Relaxed structures: SnGe2SSe5

Biaxial strain was applied to SnGe2SSe5 in the (001) plane. Positive strain is tensile. Indices refer to the conventional cell of the ordered crystal (Cm). On the hexagonal axes of the simpler crystal in which Ge and Sn aren't told apart, (001) is of the type {0001}. The atoms and the rest of the lattice relaxed, so that the only stress is the imposed one.

SnGe2SSe5 (Cm), relaxed in HSE06+D3 (VASP):
{"group": "Cm", "cell": {"a": 6.294, "b": 10.872, "c": 6.293, "beta": 90.67}, "sites": [["Ge", "4b", 0.3357, 0.3364, 0.9981], ["S", "2a", 0.4802, 0.5, 0.7811], ["Se", "2a", 0.1835, 0.5, 0.2381], ["Se", "4b", 0.0064, 0.325, 0.7575], ["Se", "4b", 0.1612, 0.1747, 0.2368], ["Sn", "2a", 0.3296, 0, 0.9959]]}

SnGe2SSe5 (Cm), +0.8% biaxial strain in the (001) plane, relaxed in HSE06+D3 (VASP):
{"group": "Cm", "cell": {"a": 6.345, "b": 10.959, "c": 6.255, "beta": 90.7}, "sites": [["Ge", "4b", 0.1642, 0.1635, 0.0019], ["S", "2a", 0.0196, 0, 0.2191], ["Se", "2a", 0.3164, 0, 0.7618], ["Se", "4b", 0.3388, 0.3254, 0.7631], ["Se", "4b", 0.4937, 0.1749, 0.2426], ["Sn", "2a", 0.1705, 0.5, 0.0039]]}

SnGe2SSe5 (Cm), +0.8% biaxial strain in the (001) plane, relaxed in rev-vdW-DF2 (VASP):
{"group": "Cm", "cell": {"a": 6.432, "b": 11.111, "c": 6.002, "beta": 90.92}, "sites": [["Ge", "4b", 0.3361, 0.3371, 0.9979], ["S", "2a", 0.4805, 0.5, 0.7655], ["Se", "2a", 0.1837, 0.5, 0.2551], ["Se", "4b", 0.0054, 0.3256, 0.7402], ["Se", "4b", 0.1618, 0.1738, 0.2536], ["Sn", "2a", 0.3292, 0, 0.9959]]}

SnGe2SSe5 (Cm), +0.8% biaxial strain in the (001) plane, relaxed in r2SCAN+D3(BJ) (VASP):
{"group": "Cm", "cell": {"a": 6.369, "b": 11.002, "c": 6.118, "beta": 90.74}, "sites": [["Ge", "4b", 0.1641, 0.1633, 0.0015], ["S", "2a", 0.0195, 0, 0.2264], ["Se", "2a", 0.3169, 0, 0.7543], ["Se", "4b", 0.3385, 0.326, 0.7556], ["Se", "4b", 0.4939, 0.1747, 0.2502], ["Sn", "2a", 0.1707, 0.5, 0.0047]]}

SnGe2SSe5 (Cm), +1.6% biaxial strain in the (001) plane, relaxed in HSE06+D3 (VASP):
{"group": "Cm", "cell": {"a": 6.395, "b": 11.046, "c": 6.216, "beta": 90.73}, "sites": [["Ge", "4b", 0.1641, 0.1633, 0.0019], ["S", "2a", 0.0194, 0, 0.2193], ["Se", "2a", 0.3164, 0, 0.7616], ["Se", "4b", 0.3388, 0.3255, 0.7629], ["Se", "4b", 0.4938, 0.1747, 0.2427], ["Sn", "2a", 0.1707, 0.5, 0.0039]]}

SnGe2SSe5 (Cm), +1.6% biaxial strain in the (001) plane, relaxed in rev-vdW-DF2 (VASP):
{"group": "Cm", "cell": {"a": 6.483, "b": 11.199, "c": 5.945, "beta": 91.01}, "sites": [["Ge", "4b", 0.1638, 0.1627, 0.0021], ["S", "2a", 0.0194, 0, 0.2356], ["Se", "2a", 0.3162, 0, 0.7437], ["Se", "4b", 0.3381, 0.3264, 0.7452], ["Se", "4b", 0.4949, 0.1742, 0.2611], ["Sn", "2a", 0.1709, 0.5, 0.0039]]}

SnGe2SSe5 (Cm), +1.6% biaxial strain in the (001) plane, relaxed in r2SCAN+D3(BJ) (VASP):
{"group": "Cm", "cell": {"a": 6.419, "b": 11.09, "c": 6.079, "beta": 90.77}, "sites": [["Ge", "4b", 0.1641, 0.1633, 0.0016], ["S", "2a", 0.0192, 0, 0.2267], ["Se", "2a", 0.3168, 0, 0.7541], ["Se", "4b", 0.3385, 0.3261, 0.7553], ["Se", "4b", 0.494, 0.1745, 0.2505], ["Sn", "2a", 0.1708, 0.5, 0.0045]]}

SnGe2SSe5 (Cm), +2.4% biaxial strain in the (001) plane, relaxed in HSE06+D3 (VASP):
{"group": "Cm", "cell": {"a": 6.445, "b": 11.133, "c": 6.174, "beta": 90.78}, "sites": [["Ge", "4b", 0.164, 0.1631, 0.002], ["S", "2a", 0.0193, 0, 0.2195], ["Se", "2a", 0.3163, 0, 0.7614], ["Se", "4b", 0.3387, 0.3257, 0.7627], ["Se", "4b", 0.4941, 0.1746, 0.243], ["Sn", "2a", 0.1709, 0.5, 0.0038]]}

SnGe2SSe5 (Cm), +2.4% biaxial strain in the (001) plane, relaxed in rev-vdW-DF2 (VASP):
{"group": "Cm", "cell": {"a": 6.533, "b": 11.287, "c": 5.88, "beta": 91.02}, "sites": [["Ge", "4b", 0.1636, 0.1624, 0.0022], ["S", "2a", 0.0189, 0, 0.2368], ["Se", "2a", 0.3164, 0, 0.7421], ["Se", "4b", 0.3381, 0.3267, 0.7436], ["Se", "4b", 0.4951, 0.1739, 0.2628], ["Sn", "2a", 0.1711, 0.5, 0.0038]]}

SnGe2SSe5 (Cm), +2.4% biaxial strain in the (001) plane, relaxed in r2SCAN+D3(BJ) (VASP):
{"group": "Cm", "cell": {"a": 6.469, "b": 11.177, "c": 6.041, "beta": 90.82}, "sites": [["Ge", "4b", 0.1639, 0.1631, 0.0017], ["S", "2a", 0.019, 0, 0.2269], ["Se", "2a", 0.3167, 0, 0.7537], ["Se", "4b", 0.3385, 0.3262, 0.7549], ["Se", "4b", 0.4943, 0.1743, 0.2509], ["Sn", "2a", 0.171, 0.5, 0.0042]]}

SnGe2SSe5 (Cm), +2.4% biaxial strain in the (001) plane, other dimensions held, relaxed in HSE06+D3 (VASP):
{"group": "Cm", "cell": {"a": 6.446, "b": 11.133, "c": 6.294, "beta": 90.69}, "sites": [["Ge", "4b", 0.164, 0.1633, 0.002], ["S", "2a", 0.0191, 0, 0.2153], ["Se", "2a", 0.3166, 0, 0.7658], ["Se", "4b", 0.3389, 0.3256, 0.7669], ["Se", "4b", 0.4938, 0.1746, 0.2387], ["Sn", "2a", 0.1708, 0.5, 0.0037]]}

SnGe2SSe5 (Cm), +2.4% biaxial strain in the (001) plane, other dimensions held, relaxed in rev-vdW-DF2 (VASP):
{"group": "Cm", "cell": {"a": 6.534, "b": 11.287, "c": 6.055, "beta": 90.86}, "sites": [["Ge", "4b", 0.1637, 0.1626, 0.0022], ["S", "2a", 0.0189, 0, 0.2305], ["Se", "2a", 0.3164, 0, 0.7491], ["Se", "4b", 0.3387, 0.3262, 0.7505], ["Se", "4b", 0.4945, 0.1742, 0.2557], ["Sn", "2a", 0.1711, 0.5, 0.0036]]}

SnGe2SSe5 (Cm), +2.4% biaxial strain in the (001) plane, other dimensions held, relaxed in r2SCAN+D3(BJ) (VASP):
{"group": "Cm", "cell": {"a": 6.47, "b": 11.177, "c": 6.156, "beta": 90.72}, "sites": [["Ge", "4b", 0.3361, 0.3368, 0.9983], ["S", "2a", 0.4811, 0.5, 0.7771], ["Se", "2a", 0.1831, 0.5, 0.242], ["Se", "4b", 0.006, 0.3256, 0.7533], ["Se", "4b", 0.1613, 0.174, 0.2409], ["Sn", "2a", 0.3291, 0, 0.9958]]}
